Crystal record: Rh3BSn (P4/mbm)

The starting structure is a calculated one from the Open Quantum Materials Database.

We optimised the atoms and lattice with plane-wave r2SCAN in our DFT code, keeping the symmetry. We then ran the hybrid HSE06 (our DFT code) on the result. For comparison we relaxed it with PBEsol (our DFT code) and the machine-learned potential SevenNet-0.

Computing times, on virtual CPUs of a shared AMD EPYC server
Method | k-points | One run
r2SCAN (our DFT code) | 6×6×8 | 52 s on 1 CPU
r2SCAN (VASP) | 6×6×8 | not given
PBEsol (our DFT code) | 6×6×8 | 38 s on 1 CPU
r2SCAN+SOC (our DFT code) | 6×6×8 | 95 s on 2 CPUs
HSE06 (our DFT code) | 6×6×8 | 46 s on 8 CPUs
SevenNet-0 | n/a | under 1 s on 1 CPU
One run is the wall time to compute the 10-atom cell from scratch, at fixed geometry with those k-points, plus any analysis of its bands, orbitals and charges, which differs between methods.

HSE06 tends to make a metal's bands too wide and its moments too large, so a GGA is often nearer to measurement. The density of states is a broadened average over interpolated bands, and can be 20% or more from the value at the Fermi level itself.

The crystal is tetragonal (P4/mbm). Its primitive cell in extended XYZ format, in Å:
10
Lattice="5.722 0 0 0 5.722 0 0 0 4.2487" pbc="T T T"
B 0 0 2.124
B 2.861 2.861 2.124
Rh 0 0 0
Rh 2.861 2.861 0
Rh 1.095 3.956 2.124
Rh 4.627 1.766 2.124
Rh 1.766 1.095 2.124
Rh 3.956 4.627 2.124
Sn 0 2.861 0
Sn 2.861 0 0

Property | r2SCAN | HSE06 | PBEsol | SevenNet-0
Formation energy (eV/atom) | −0.452 | n/a | −0.449 | −0.477
Volume per atom (Å³) | 13.91 | n/a | 13.71 | 14.22
Bulk modulus (GPa) | n/a | n/a | 225 | 172
Density of states at E_F (states/eV per atom) | 0.30 | 0.18 | 0.32 | n/a
Shear modulus (GPa) | n/a | n/a | 76 | 35
Debye temperature from elasticity (K) | n/a | n/a | 374 | 258
Highest phonon at Γ (cm⁻¹) | n/a | n/a | 657 | 473

It has no band gap in r2SCAN, and the states at the Fermi level are mainly Rh d. It has none in HSE06 either.

At 0 K, PBEsol finds no imaginary vibration at the zone centre.